Relaxed structures: La2IrRhP2O2

One point defect at a time was put into La2IrRhP2O2: O vacancy (site 1 of 2); O vacancy (site 2 of 2). The perfect cell has 32 atoms. Its lattice was held, and the atoms relaxed.

La2IrRhP2O2 (P-4m2), relaxed in r2SCAN+D3(BJ):
{"group": "P-4m2", "cell": {"a": 4.001, "c": 8.557}, "sites": [["Ir", "1b", 0.5, 0.5, 0], ["La", "2g", 0, 0.5, 0.3546], ["O", "1c", 0.5, 0.5, 0.5], ["O", "1d", 0, 0, 0.5], ["P", "2g", 0, 0.5, 0.8547], ["Rh", "1a", 0, 0, 0]]}

A neutral O vacancy (site 1 of 2) in La2IrRhP2O2 (P-4m2), 32-atom cell, relaxed in r2SCAN:
{"group": "I-4m2", "cell": {"a": 8.042, "c": 17.225}, "sites": [["Ir", "2a", 0, 0, 0], ["Ir", "2b", 0, 0, 0.5], ["Ir", "4f", 0, 0.5, 0.5008], ["La", "8i", 0, 0.2374, 0.3298], ["La", "8i", 0, 0.2475, 0.822], ["O", "2d", 0, 0.5, 0.75], ["O", "4e", 0, 0, 0.2512], ["O", "8h", 0.2406, 0.2594, 0.25], ["P", "8i", 0, 0.2504, 0.5721], ["P", "8i", 0, 0.2528, 0.0747], ["Rh", "8g", 0.2484, 0.2484, 0]]}

A neutral O vacancy (site 1 of 2) in La2IrRhP2O2 (P-4m2), 32-atom cell, relaxed in PBEsol:
{"group": "I-4m2", "cell": {"a": 7.959, "c": 17.02}, "sites": [["Ir", "2a", 0, 0, 0], ["Ir", "2b", 0, 0, 0.5], ["Ir", "4f", 0, 0.5, 0.5013], ["La", "8i", 0, 0.237, 0.3305], ["La", "8i", 0, 0.2477, 0.8225], ["O", "2d", 0, 0.5, 0.75], ["O", "4e", 0, 0, 0.2509], ["O", "8h", 0.2404, 0.2596, 0.25], ["P", "8i", 0, 0.2502, 0.5745], ["P", "8i", 0, 0.2531, 0.0763], ["Rh", "8g", 0.2488, 0.2488, 0]]}

A neutral O vacancy (site 1 of 2) in La2IrRhP2O2 (P-4m2), 32-atom cell, relaxed in r2SCAN+D3(BJ):
{"group": "I-4m2", "cell": {"a": 8.003, "c": 17.113}, "sites": [["Ir", "2a", 0, 0, 0], ["Ir", "2b", 0, 0, 0.5], ["Ir", "4f", 0, 0.5, 0.5009], ["La", "8i", 0, 0.2378, 0.3302], ["La", "8i", 0, 0.2475, 0.8225], ["O", "2d", 0, 0.5, 0.75], ["O", "4e", 0, 0, 0.2512], ["O", "8h", 0.2401, 0.2599, 0.25], ["P", "8i", 0, 0.2504, 0.5731], ["P", "8i", 0, 0.2529, 0.0754], ["Rh", "8g", 0.2485, 0.2485, 0]]}

A neutral O vacancy (site 2 of 2) in La2IrRhP2O2 (P-4m2), 32-atom cell, relaxed in r2SCAN:
{"group": "I-4m2", "cell": {"a": 8.042, "c": 17.225}, "sites": [["Ir", "8g", 0.2483, 0.2483, 0], ["La", "8i", 0, 0.2366, 0.6701], ["La", "8i", 0, 0.2477, 0.178], ["O", "2c", 0, 0.5, 0.25], ["O", "4e", 0, 0, 0.2503], ["O", "8h", 0.2407, 0.2593, 0.75], ["P", "8i", 0, 0.249, 0.4276], ["P", "8i", 0, 0.2545, 0.9254], ["Rh", "2a", 0, 0, 0], ["Rh", "2b", 0, 0, 0.5], ["Rh", "4f", 0, 0.5, 0.0025]]}

A neutral O vacancy (site 2 of 2) in La2IrRhP2O2 (P-4m2), 32-atom cell, relaxed in PBEsol:
{"group": "I-4m2", "cell": {"a": 7.959, "c": 17.02}, "sites": [["Ir", "8h", 0.2485, 0.2515, 0.25], ["La", "8i", 0, 0.2522, 0.4275], ["La", "8i", 0, 0.2636, 0.9195], ["O", "2b", 0, 0, 0.5], ["O", "4f", 0, 0.5, 0.5001], ["O", "8g", 0.2406, 0.2406, 0], ["P", "8i", 0, 0.2454, 0.1736], ["P", "8i", 0, 0.2509, 0.6756], ["Rh", "2c", 0, 0.5, 0.25], ["Rh", "2d", 0, 0.5, 0.75], ["Rh", "4e", 0, 0, 0.2525]]}

A neutral O vacancy (site 2 of 2) in La2IrRhP2O2 (P-4m2), 32-atom cell, relaxed in r2SCAN+D3(BJ):
{"group": "I-4m2", "cell": {"a": 8.003, "c": 17.113}, "sites": [["Ir", "8h", 0.2484, 0.2516, 0.25], ["La", "8i", 0, 0.2524, 0.4276], ["La", "8i", 0, 0.263, 0.9197], ["O", "2b", 0, 0, 0.5], ["O", "4f", 0, 0.5, 0.5003], ["O", "8g", 0.2403, 0.2403, 0], ["P", "8i", 0, 0.2455, 0.1745], ["P", "8i", 0, 0.2508, 0.6768], ["Rh", "2c", 0, 0.5, 0.25], ["Rh", "2d", 0, 0.5, 0.75], ["Rh", "4e", 0, 0, 0.2524]]}
